Relaxed structures from a DFT study of Mg on Ge's site in GeSi (F-43m); ordered model

They can include metastable forms, forms that only their symmetry keeps from distorting, and reference structures, such as a clean host or a free molecule. Many lattices were held, and may come from another functional.

A supercell with the defect (31 Ge, 1 Mg and 32 Si atoms, charge -2), relaxed in r2SCAN:
64
Lattice="0 11.1066 0 -11.1066 0 0 0 0 11.1066" pbc="T T T"
Ge -5.553 0 -0.001
Mg 0.001 0 -0.001
Ge -8.317 2.789 0.031
Ge -5.553 5.554 -0.001
Ge 0 5.554 0
Ge -2.789 8.318 0.03
Si -9.675 1.431 1.433
Si -4.151 1.385 1.386
Si -6.929 4.178 1.378
Si -1.386 4.15 1.386
Si -4.179 6.928 1.378
Si -9.721 6.955 1.386
Si -6.957 9.72 1.386
Si -1.432 9.674 1.432
Ge -8.317 0.031 2.789
Ge -11.075 2.79 2.789
Ge -5.553 2.772 2.771
Ge -8.334 5.554 2.771
Ge -2.771 5.554 2.771
Ge -5.553 8.336 2.771
Ge -0.03 8.317 2.789
Ge -2.789 11.076 2.789
Si -6.928 1.377 4.179
Si -1.386 1.385 4.151
Si -9.729 4.178 4.179
Si -4.162 4.16 4.161
Si -6.946 6.945 4.161
Si -1.378 6.927 4.179
Si -9.721 9.72 4.151
Si -4.179 9.728 4.179
Ge -5.553 0 5.553
Ge 0 0.001 5.553
Ge -8.334 2.772 5.553
Ge -2.771 2.772 5.553
Ge -5.553 5.554 5.553
Ge 0 5.554 5.553
Ge -8.335 8.336 5.553
Ge -2.771 8.336 5.553
Si -4.179 1.377 6.929
Si -6.946 4.161 6.946
Si -1.378 4.178 6.929
Si -9.729 6.927 6.929
Si -4.161 6.945 6.946
Si -6.929 9.728 6.928
Si -9.721 1.385 6.956
Si -1.386 9.72 6.957
Ge -2.789 0.031 8.317
Ge -5.553 2.772 8.335
Ge -0.031 2.79 8.317
Ge -8.335 5.554 8.335
Ge -2.771 5.554 8.335
Ge -11.075 8.318 8.317
Ge -5.553 8.336 8.335
Ge -8.317 11.076 8.317
Si -6.957 1.385 9.721
Si -1.432 1.431 9.675
Si -9.721 4.15 9.721
Si -4.179 4.178 9.729
Si -6.929 6.928 9.729
Si -1.386 6.956 9.721
Si -9.675 9.674 9.675
Si -4.151 9.72 9.721
Ge -2.789 2.79 11.075
Ge -8.317 8.318 11.075

A supercell with the defect (107 Ge, 1 Mg and 108 Si atoms, charge -2), relaxed in r2SCAN:
216
Lattice="0 16.6599 0 -16.6599 0 0 0 0 16.6599" pbc="T T T"
Ge -11.116 0 0
Ge -5.543 0 0
Mg 0 0 0
Ge -13.865 2.795 0.032
Ge -8.33 2.776 0
Ge 0 5.544 0
Ge -11.088 5.572 0.002
Ge -13.884 8.33 0
Ge -8.33 8.33 0
Ge -2.775 8.33 0
Ge -5.571 11.089 0.002
Ge 0 11.117 0
Ge -8.33 13.885 0
Ge -2.794 13.865 0.032
Si -15.221 1.439 1.44
Si -9.723 1.387 1.388
Si -4.146 1.385 1.386
Si -1.386 4.145 1.386
Si -12.473 4.187 1.378
Si -6.941 4.165 1.389
Si -15.273 6.937 1.388
Si -4.165 6.94 1.389
Si -9.709 6.95 1.389
Si -12.495 9.719 1.389
Si -6.951 9.709 1.389
Si -1.388 9.722 1.388
Si -15.275 12.514 1.386
Si -9.72 12.495 1.389
Si -4.188 12.472 1.378
Si -1.44 15.22 1.44
Si -12.515 15.274 1.386
Si -6.938 15.272 1.388
Ge -13.865 0.033 2.795
Ge -8.33 0 2.775
Ge -16.627 2.795 2.795
Ge -11.11 2.778 2.777
Ge -5.545 2.769 2.768
Ge -13.882 5.55 2.777
Ge -2.768 5.546 2.768
Ge -8.329 5.553 2.777
Ge -11.107 8.331 2.777
Ge -5.552 8.33 2.777
Ge 0 8.33 2.775
Ge -13.891 11.115 2.768
Ge -8.33 11.108 2.777
Ge -2.777 11.111 2.777
Ge -11.114 13.892 2.768
Ge -5.549 13.883 2.777
Ge -0.032 13.865 2.795
Ge -2.794 16.628 2.795
Si -1.386 1.385 4.146
Si -15.275 15.274 4.146
Si -12.473 1.377 4.188
Si -6.941 1.389 4.165
Si -15.283 4.187 4.188
Si -9.719 4.163 4.164
Si -4.161 4.161 4.161
Si -12.497 6.941 4.164
Si -6.94 6.94 4.165
Si -1.389 6.94 4.165
Si -15.271 9.719 4.165
Si -9.72 9.72 4.165
Si -4.164 9.719 4.164
Si -12.499 12.498 4.161
Si -6.941 12.496 4.164
Si -1.378 12.472 4.188
Si -9.72 15.271 4.165
Si -4.188 15.282 4.188
Ge 0 0 5.543
Ge -13.882 2.778 5.549
Ge -2.768 2.769 5.545
Ge -13.891 13.892 5.545
Ge -2.777 13.883 5.549
Ge -11.088 0.003 5.571
Ge -8.329 2.777 5.552
Ge -16.657 5.572 5.571
Ge -11.107 5.552 5.552
Ge -5.55 5.551 5.55
Ge -13.882 8.331 5.552
Ge -8.33 8.33 5.552
Ge -2.777 8.33 5.552
Ge -11.109 11.11 5.55
Ge -5.552 11.108 5.552
Ge -0.002 11.089 5.571
Ge -8.33 13.883 5.552
Ge -5.571 16.657 5.571
Si -15.273 1.387 6.938
Si -4.165 1.389 6.941
Si -12.497 4.163 6.941
Si -6.94 4.164 6.94
Si -1.389 4.165 6.941
Si -9.719 6.941 6.941
Si -4.165 6.94 6.94
Si -12.495 9.72 6.94
Si -6.941 9.719 6.941
Si -15.271 12.495 6.941
Si -9.72 12.495 6.94
Si -4.164 12.496 6.941
Si -12.495 15.271 6.941
Si -1.388 15.272 6.938
Si -9.709 1.388 6.951
Si -15.272 6.95 6.951
Si -1.389 9.709 6.951
Si -6.951 15.271 6.951
Ge -13.884 0 8.33
Ge -8.33 0 8.33
Ge -2.775 0 8.33
Ge -11.107 2.777 8.33
Ge -5.552 2.777 8.329
Ge 0 2.776 8.33
Ge -13.882 5.553 8.33
Ge -8.33 5.553 8.33
Ge -2.777 5.553 8.329
Ge -11.107 8.33 8.33
Ge -5.552 8.33 8.33
Ge 0 8.33 8.33
Ge -13.882 11.108 8.329
Ge -8.33 11.108 8.33
Ge -2.777 11.108 8.33
Ge -11.107 13.883 8.329
Ge -5.552 13.883 8.33
Ge 0 13.885 8.33
Si -12.495 1.389 9.72
Si -6.951 1.388 9.709
Si -1.388 1.387 9.723
Si -15.271 4.165 9.72
Si -9.72 4.164 9.72
Si -4.164 4.163 9.719
Si -12.495 6.94 9.72
Si -6.941 6.941 9.719
Si -1.389 6.95 9.709
Si -15.272 9.709 9.709
Si -9.719 9.719 9.719
Si -4.165 9.72 9.72
Si -12.497 12.496 9.719
Si -6.94 12.495 9.72
Si -1.389 12.495 9.72
Si -15.273 15.272 9.723
Si -9.709 15.271 9.709
Si -4.165 15.271 9.72
Ge -5.571 0.003 11.088
Ge 0 0 11.116
Ge -13.891 2.769 11.114
Ge -8.33 2.777 11.107
Ge -2.777 2.778 11.11
Ge -11.109 5.551 11.109
Ge -5.552 5.552 11.107
Ge -0.002 5.572 11.088
Ge -13.882 8.33 11.107
Ge -8.33 8.33 11.107
Ge -2.777 8.331 11.107
Ge -16.657 11.089 11.088
Ge -11.107 11.108 11.107
Ge -5.55 11.11 11.109
Ge -13.882 13.883 11.11
Ge -8.329 13.883 11.107
Ge -2.768 13.892 11.114
Ge -11.088 16.657 11.088
Si -15.275 1.385 12.515
Si -9.72 1.389 12.495
Si -4.188 1.377 12.473
Si -12.499 4.161 12.499
Si -6.941 4.163 12.497
Si -1.378 4.187 12.473
Si -15.271 6.94 12.495
Si -9.72 6.94 12.495
Si -4.164 6.941 12.497
Si -12.497 9.719 12.497
Si -6.94 9.72 12.495
Si -1.389 9.719 12.495
Si -15.283 12.472 12.473
Si -9.719 12.496 12.497
Si -4.161 12.498 12.499
Si -12.473 15.282 12.473
Si -6.941 15.271 12.495
Si -1.386 15.274 12.515
Ge -8.33 0 13.884
Ge -2.794 0.033 13.865
Ge -11.114 2.769 13.891
Ge -5.549 2.778 13.882
Ge -0.032 2.795 13.865
Ge -13.891 5.546 13.891
Ge -2.777 5.55 13.882
Ge -8.33 5.553 13.882
Ge -11.107 8.33 13.882
Ge -5.552 8.331 13.882
Ge 0 8.33 13.884
Ge -13.882 11.111 13.882
Ge -8.329 11.108 13.882
Ge -2.768 11.115 13.891
Ge -16.627 13.865 13.865
Ge -11.11 13.883 13.882
Ge -5.545 13.892 13.891
Ge -13.865 16.628 13.865
Si -1.44 1.439 15.221
Si -15.221 15.22 15.221
Si -12.515 1.385 15.275
Si -6.938 1.387 15.273
Si -15.275 4.145 15.275
Si -9.72 4.165 15.271
Si -4.188 4.187 15.283
Si -12.495 6.94 15.271
Si -1.388 6.937 15.273
Si -6.951 6.95 15.271
Si -15.273 9.722 15.273
Si -9.709 9.709 15.271
Si -4.165 9.719 15.271
Si -12.473 12.472 15.283
Si -6.941 12.495 15.271
Si -1.386 12.514 15.275
Si -9.723 15.272 15.273
Si -4.146 15.274 15.275
Ge -2.794 2.795 16.627
Ge -13.865 13.865 16.627
Ge -5.571 5.572 16.657
Ge -11.088 11.089 16.657

A supercell with the defect (31 Ge, 1 Mg and 32 Si atoms, charge -2), relaxed in HSE06 with r2SCAN's correction to the forces for the k-mesh:
64
Lattice="0 11.0927 0 -11.0927 0 0 0 0 11.0927" pbc="T T T"
Ge -5.546 0.001 -0.001
Ge -8.305 2.788 0.03
Ge 0.001 5.547 -0.001
Ge -2.787 8.306 0.03
Mg -0.003 11.088 0.003
Si -9.663 1.429 1.428
Si -4.146 1.383 1.384
Si -1.385 4.144 1.385
Si -6.92 4.173 1.378
Si -9.71 6.947 1.384
Si -4.176 6.917 1.378
Si -6.949 9.708 1.385
Si -1.435 9.657 1.436
Ge -8.306 0.033 2.785
Ge -11.06 2.786 2.785
Ge -5.545 2.768 2.767
Ge -8.324 5.548 2.767
Ge -2.767 5.546 2.767
Ge -5.546 8.326 2.767
Ge -0.03 8.305 2.787
Ge -2.787 11.062 2.787
Si -1.384 1.383 4.145
Si -9.71 9.709 4.146
Si -6.92 1.376 4.174
Si -9.717 4.173 4.173
Si -4.157 4.155 4.157
Si -6.938 6.937 4.156
Si -1.378 6.917 4.176
Si -4.175 9.715 4.175
Ge -5.546 0.001 5.546
Ge 0.001 0.001 5.546
Ge -8.323 2.769 5.545
Ge -2.767 2.768 5.545
Ge -11.091 5.546 5.546
Ge -5.545 5.548 5.545
Ge -8.325 8.326 5.545
Ge -2.767 8.326 5.546
Si -9.709 1.384 6.947
Si -4.174 1.376 6.92
Si -6.937 4.155 6.938
Si -1.378 4.173 6.92
Si -9.717 6.919 6.92
Si -4.156 6.937 6.938
Si -6.92 9.715 6.92
Si -1.385 9.708 6.949
Ge -2.785 0.033 8.306
Ge -5.545 2.769 8.324
Ge -0.029 2.788 8.305
Ge -8.324 5.548 8.324
Ge -2.767 5.548 8.325
Ge -11.06 8.308 8.306
Ge -5.545 8.326 8.325
Ge -8.305 11.064 8.304
Si -6.947 1.384 9.709
Si -1.428 1.43 9.663
Si -9.709 4.145 9.709
Si -4.173 4.173 9.717
Si -6.92 6.919 9.717
Si -1.384 6.947 9.71
Si -9.662 9.665 9.662
Si -4.145 9.709 9.71
Ge -2.785 2.786 11.06
Ge -5.546 5.546 11.091
Ge -8.306 8.308 11.06

A supercell with the defect (31 Ge, 1 Mg and 32 Si atoms, charge -2), relaxed in PBEsol with r2SCAN's correction to the forces for the k-mesh:
64
Lattice="0 11.1205 0 -11.1205 0 0 0 0 11.1205" pbc="T T T"
Ge -5.559 0.001 -0.001
Ge -8.327 2.793 0.031
Ge -5.559 5.561 0
Ge 0.001 5.562 -0.001
Ge -2.792 8.328 0.031
Mg -0.001 11.118 0.001
Si -9.691 1.429 1.431
Si -4.155 1.388 1.388
Si -6.937 4.183 1.38
Si -1.388 4.155 1.388
Si -4.185 6.936 1.38
Si -9.733 6.966 1.388
Si -6.965 9.733 1.388
Si -1.433 9.687 1.434
Ge -8.326 0.032 2.792
Ge -11.088 2.794 2.791
Ge -5.56 2.775 2.774
Ge -8.345 5.561 2.773
Ge -2.774 5.561 2.774
Ge -5.559 8.347 2.774
Ge -0.031 8.328 2.793
Ge -2.793 11.09 2.792
Si -6.937 1.379 4.185
Si -1.388 1.387 4.154
Si -9.741 4.183 4.185
Si -4.167 4.165 4.167
Si -1.381 6.936 4.184
Si -6.955 6.954 4.167
Si -9.733 9.732 4.155
Si -4.184 9.74 4.184
Ge -5.559 0 5.559
Ge 0.001 0.001 5.558
Ge -8.346 2.775 5.56
Ge -2.774 2.775 5.56
Ge -5.56 5.561 5.56
Ge 0 5.561 5.559
Ge -8.346 8.347 5.56
Ge -2.774 8.347 5.559
Si -4.185 1.379 6.937
Si -1.38 4.183 6.937
Si -9.742 6.935 6.937
Si -6.937 9.74 6.937
Si -9.734 1.387 6.966
Si -6.956 4.165 6.956
Si -4.167 6.954 6.955
Si -1.388 9.733 6.966
Ge -2.791 0.033 8.326
Ge -5.56 2.774 8.346
Ge -0.031 2.793 8.327
Ge -8.346 5.56 8.347
Ge -2.774 5.561 8.346
Ge -11.088 8.329 8.326
Ge -5.56 8.347 8.346
Ge -8.327 11.09 8.327
Si -6.967 1.386 9.734
Si -1.431 1.43 9.691
Si -9.734 4.153 9.734
Si -4.185 4.183 9.741
Si -6.937 6.935 9.742
Si -1.388 6.966 9.733
Si -9.69 9.689 9.69
Si -4.154 9.733 9.733
Ge -2.791 2.794 11.088
Ge -8.326 8.329 11.088
